Crystal record: Cd2Si2PSb2As (C2)

Cd2Si2PSb2As was derived from Cd2Si2PAs3 (C2) by replacing 66.7% of the As by Sb in an ordered pattern.

Our DFT code relaxed the cell in HSE06, with our DFT code's soft PAW datasets, plane waves to 420 eV, Gaussian smearing of 0.02 eV. A copy was also relaxed with r2SCAN (our DFT code) and r2SCAN+SOC (our DFT code).

Computing times, on virtual CPUs of a shared AMD EPYC server
Method | k-points | One run
HSE06 (our DFT code) | 5×5×5 | 75 s on 4 CPUs
r2SCAN (our DFT code) | 5×5×5 | 88 s on 1 CPU
r2SCAN+SOC (our DFT code) | 5×5×5 | 95 s on 2 CPUs
HISS+SOC (our DFT code) | 3×3×3 | 3 min on 4 CPUs
One run is the wall time to compute the 8-atom cell from scratch, at fixed geometry with those k-points, plus any analysis of its bands, orbitals and charges, which differs between methods. Semilocal runs correct the energies, forces and stresses of HISS+SOC (our DFT code) for a coarse k-mesh, and a single run's time leaves them out.

The formation energy's elemental references include orthorhombic P.

Property | Method and value
Band gap (eV) | HSE06 gives 0.97, r2SCAN gives 0.64, r2SCAN+SOC gives 0.55
Formation energy (eV/atom) | HSE06 gives −0.081, r2SCAN gives −0.077, r2SCAN+SOC gives −0.077
Volume per atom (Å³) | HSE06 gives 26.22, r2SCAN gives 26.26, r2SCAN+SOC gives 26.24
Harmonic-mean electron mass (m_e) | r2SCAN gives 0.090, r2SCAN+SOC gives 0.086

In HSE06 the gap is direct. SG4 typically makes a semiconductor's gap 1.2 eV too narrow. SG4 in the program VASP disagrees on the band gap, giving 0.27 eV. PBEsol in our DFT code disagrees on the band gap, giving 0.27 eV.

At 0 K, HSE06 finds no imaginary vibration at the zone centre. Its HSE06 energy of mixing from Cd2Si2PAs3 and Cd2Si2PSb3 in the C2 structure is +24 meV/atom.

The crystal is monoclinic (C2). Its primitive cell in POSCAR format:
Cd2Si2PSb2As
1.0
6.4017 -3.0794 0.0669
6.4017 3.0794 0.0669
-2.8039 0 5.2911
Si P As Sb Cd
2 1 1 2 2
Direct
0.5996 0.6271 0.3693
0.3729 0.4004 0.6307
0.2904 0.7096 0.5
0.6966 0.3034 0
0.4892 0.0105 0.2786
0.9895 0.5108 0.7214
0.1111 0.1101 0.8515
0.8899 0.8889 0.1485